Computed properties of CeCoNiP2 (P4/nmm)

This crystal was modelled from LaCoNiAs2 (P4/nmm) by replacing La by Ce, then replacing As by P.

Structure relaxed by PBEsol in the program GPAW. Relaxed separately: the machine-learned potential SevenNet-l3i5 and r2SCAN (VASP).

Computing times, on virtual CPUs of a shared AMD EPYC server
Method | k-points | One run
PBEsol (GPAW) | 8×8×4 | 2.2 min on 8 CPUs
r2SCAN (VASP) | 8×8×4 | not given
SevenNet-l3i5 | n/a | under 1 s on 1 CPU
One run is the wall time to compute the 10-atom cell from scratch, at fixed geometry with those k-points, plus any analysis of its bands, orbitals and charges, which differs between methods.

The properties listed below are for a state with no moment on Co or Ni. The formation energy's elemental references include orthorhombic P. The density of states is a broadened average over interpolated bands, and can be 20% or more from the value at the Fermi level itself.

Method | Formation energy (eV/atom) | Volume per atom (Å³) | Bulk modulus (GPa) | Density of states at E_F (states/eV per atom)
PBEsol | −1.142 | 14.06 | n/a | 0.62
SevenNet-l3i5 | −1.077 | 14.58 | 165 | n/a
r2SCAN | n/a | 14.31 | n/a | 0.51

It has no band gap in PBEsol.

At 0 K, SevenNet-l3i5 finds no imaginary vibration in a supercell of 40 atoms.

The crystal is tetragonal (P4/nmm). Its primitive cell in fractional coordinates:
a, b, c = 3.967, 3.967, 8.933 Å; α, β, γ = 90°, 90°, 90°
Co 0.5 0 0.6121
Co 0 0.5 0.3879
Ni 0 0 0
Ni 0.5 0.5 0
P 0 0 0.5
P 0.5 0.5 0.5
P 0.5 0 0.8655
P 0 0.5 0.1345
Ce 0.5 0 0.2528
Ce 0 0.5 0.7472